Relaxed structures: WAl12

In WAl12, every W atom was replaced by Nb, Mo or Ta. Each began in the structure of WAl12, and the atoms and the lattice relaxed within its symmetry.

MoAl12 (Im-3), relaxed in PBE (Quantum ESPRESSO):
{"group": "Im-3", "cell": {"a": 7.581}, "sites": [["Al", "24g", 0, 0.1862, 0.3086], ["Mo", "2a", 0, 0, 0]]}
